Computed properties of HfVN2 (Imm2)

HfVN2 was modelled from NbVN2 (Imm2; itself made from NbN by substitution) by replacing Nb by Hf.

Structure relaxed by PBEsol in the program Quantum ESPRESSO. Also run on that structure: r2SCAN (VASP) and revPBE (VASP). Relaxed separately: the machine-learned potential PET-OMat-S.

Computing times, on virtual CPUs of a shared server
Method | k-points | One run
PBEsol (Quantum ESPRESSO) | 14×14×14 | 3.1 min on 8 CPUs
revPBE (VASP) | 14×14×14 | not given
r2SCAN (VASP) | 14×14×14 | not given
PET-OMat-S | n/a | under 1 s on 1 CPU
One run is the wall time to compute the 4-atom cell from scratch, at fixed geometry with those k-points, plus any analysis of its bands, orbitals and charges, which differs between methods.

The Fermi velocity is from interpolated bands, which at times puts it 10 to 20% too low. The density of states is a broadened average over interpolated bands, and can be 20% or more from the value at the Fermi level itself. Bulk HfVN2 was computed with parallel spins. At its relaxed geometry under PBEsol, one antiparallel start ends within 15 meV per magnetic atom, so the true order is left open.

The crystal is orthorhombic (Imm2). Its primitive cell in POSCAR format:
HfVN2
1.0
-1.4556 2.7647 2.5246
1.4556 -2.7647 2.5246
1.4556 2.7647 -2.5246
N V Hf
2 1 1
Direct
0.9098 0.6706 0.2392
0.4315 0.6706 0.7608
0.8268 0.3268 0.5
0.3319 0.3319 0

Formation energy (eV/atom): PBEsol gives −1.374, PET-OMat-S gives −1.280
Spin moment per atom (μB): PBEsol gives 0.17, r2SCAN gives 0.25, revPBE gives 0.22
Volume per atom (Å³): PBEsol gives 10.16, PET-OMat-S gives 10.34
Bulk modulus (GPa): PET-OMat-S gives 266
Density of states at E_F (states/eV per atom): PBEsol gives 0.55, r2SCAN gives 0.17, revPBE gives 0.39
Mean Fermi velocity (10⁵ m/s): PBEsol gives 2.0, r2SCAN gives 1.8, revPBE gives 2.0

It has no band gap in PBEsol, and the states at the Fermi level are mainly V d and Hf d.

At 0 K, PET-OMat-S finds no imaginary vibration in a supercell of 32 atoms.